Relaxed structures: Hf2NbSe2Te4

One point defect at a time was put into Hf2NbSe2Te4: Se vacancy (site 1 of 2); Te vacancy (site 4 of 4). The perfect cell has 36 atoms. Its lattice was held, and the atoms relaxed.

Hf2NbSe2Te4 (P3m1), relaxed in r2SCAN+D3(BJ):
{"group": "P3m1", "cell": {"a": 3.789, "c": 19.867}, "sites": [["Hf", "1a", 0, 0, 0.0045], ["Hf", "1a", 0, 0, 0.3347], ["Nb", "1a", 0, 0, 0.6609], ["Se", "1b", "1/3", "2/3", 0.4124], ["Se", "1c", "2/3", "1/3", 0.257], ["Te", "1b", "1/3", "2/3", 0.0964], ["Te", "1b", "1/3", "2/3", 0.75], ["Te", "1c", "2/3", "1/3", 0.5716], ["Te", "1c", "2/3", "1/3", 0.9125]]}

Hf2NbSe2Te4 (P3m1), relaxed in rVV10:
{"group": "P3m1", "cell": {"a": 3.833, "c": 19.948}, "sites": [["Hf", "1a", 0, 0, 0.0053], ["Hf", "1a", 0, 0, 0.3346], ["Nb", "1a", 0, 0, 0.6602], ["Se", "1b", "1/3", "2/3", 0.4136], ["Se", "1c", "2/3", "1/3", 0.2556], ["Te", "1b", "1/3", "2/3", 0.0985], ["Te", "1b", "1/3", "2/3", 0.7507], ["Te", "1c", "2/3", "1/3", 0.5696], ["Te", "1c", "2/3", "1/3", 0.9119]]}

A neutral Se vacancy (site 1 of 2) in Hf2NbSe2Te4 (P3m1), 36-atom cell, relaxed in r2SCAN+D3(BJ):
{"group": "P3m1", "cell": {"a": 7.578, "c": 19.867}, "sites": [["Hf", "1c", "2/3", "1/3", 0.6661], ["Hf", "1c", "2/3", "1/3", 0.9941], ["Hf", "3d", 0.1659, 0.3319, 0.6639], ["Hf", "3d", 0.1667, 0.3333, 0.9952], ["Nb", "1c", "2/3", "1/3", 0.3399], ["Nb", "3d", 0.1668, 0.3336, 0.3399], ["Se", "1b", "1/3", "2/3", 0.5876], ["Se", "3d", 0.0021, 0.501, 0.7428], ["Se", "3d", 0.3339, 0.1669, 0.5881], ["Te", "1a", 0, 0, 0.0872], ["Te", "1a", 0, 0, 0.4291], ["Te", "1b", "1/3", "2/3", 0.2507], ["Te", "1b", "1/3", "2/3", 0.9033], ["Te", "3d", 0.3316, 0.1658, 0.9026], ["Te", "3d", 0.3334, 0.1667, 0.2507], ["Te", "3d", 0.5001, 0.0002, 0.4292], ["Te", "3d", 0.5004, 0.0009, 0.0868]]}

A neutral Se vacancy (site 1 of 2) in Hf2NbSe2Te4 (P3m1), 36-atom cell, relaxed in rVV10:
{"group": "P3m1", "cell": {"a": 7.665, "c": 19.948}, "sites": [["Hf", "1c", "2/3", "1/3", 0.6669], ["Hf", "1c", "2/3", "1/3", 0.9932], ["Hf", "3d", 0.1667, 0.3334, 0.9946], ["Hf", "3d", 0.168, 0.336, 0.6639], ["Nb", "1c", "2/3", "1/3", 0.3404], ["Nb", "3d", 0.1664, 0.3329, 0.3403], ["Se", "1b", "1/3", "2/3", 0.586], ["Se", "3d", 0.0021, 0.5011, 0.7444], ["Se", "3d", 0.332, 0.166, 0.5875], ["Te", "1a", 0, 0, 0.088], ["Te", "1a", 0, 0, 0.431], ["Te", "1b", "1/3", "2/3", 0.2499], ["Te", "1b", "1/3", "2/3", 0.9014], ["Te", "3d", 0.3312, 0.1656, 0.9006], ["Te", "3d", 0.3335, 0.1667, 0.2498], ["Te", "3d", 0.5002, 0.0003, 0.431], ["Te", "3d", 0.5005, 0.0011, 0.0875]]}

A neutral Te vacancy (site 4 of 4) in Hf2NbSe2Te4 (P3m1), 36-atom cell, relaxed in r2SCAN+D3(BJ):
{"group": "P3m1", "cell": {"a": 7.578, "c": 19.867}, "sites": [["Hf", "1c", "2/3", "1/3", 0.6661], ["Hf", "1c", "2/3", "1/3", 0.9952], ["Hf", "3d", 0.1614, 0.3228, 0.995], ["Hf", "3d", 0.1667, 0.3333, 0.6659], ["Nb", "1c", "2/3", "1/3", 0.3375], ["Nb", "3d", 0.1671, 0.3343, 0.3389], ["Se", "1a", 0, 0, 0.7437], ["Se", "1b", "1/3", "2/3", 0.5882], ["Se", "3d", 0.0002, 0.5001, 0.7438], ["Se", "3d", 0.3334, 0.1667, 0.5883], ["Te", "1a", 0, 0, 0.428], ["Te", "1b", "1/3", "2/3", 0.2497], ["Te", "1b", "1/3", "2/3", 0.9076], ["Te", "3d", 0.0026, 0.5013, 0.0868], ["Te", "3d", 0.3312, 0.1656, 0.2491], ["Te", "3d", 0.3344, 0.1672, 0.9031], ["Te", "3d", 0.5005, 0.001, 0.4278]]}

A neutral Te vacancy (site 4 of 4) in Hf2NbSe2Te4 (P3m1), 36-atom cell, relaxed in rVV10:
{"group": "P3m1", "cell": {"a": 7.665, "c": 19.948}, "sites": [["Hf", "1c", "2/3", "1/3", 0.6663], ["Hf", "1c", "2/3", "1/3", 0.9952], ["Hf", "3d", 0.1613, 0.3226, 0.9945], ["Hf", "3d", 0.1666, 0.3333, 0.666], ["Nb", "1c", "2/3", "1/3", 0.3376], ["Nb", "3d", 0.1672, 0.3345, 0.3393], ["Se", "1a", 0, 0, 0.7451], ["Se", "1b", "1/3", "2/3", 0.587], ["Se", "3d", 0.0003, 0.5002, 0.7453], ["Se", "3d", 0.3335, 0.1668, 0.5871], ["Te", "1a", 0, 0, 0.4298], ["Te", "1b", "1/3", "2/3", 0.2488], ["Te", "1b", "1/3", "2/3", 0.9066], ["Te", "3d", 0.0028, 0.5014, 0.0877], ["Te", "3d", 0.3307, 0.1653, 0.248], ["Te", "3d", 0.3344, 0.1672, 0.9012], ["Te", "3d", 0.5006, 0.0012, 0.4294]]}
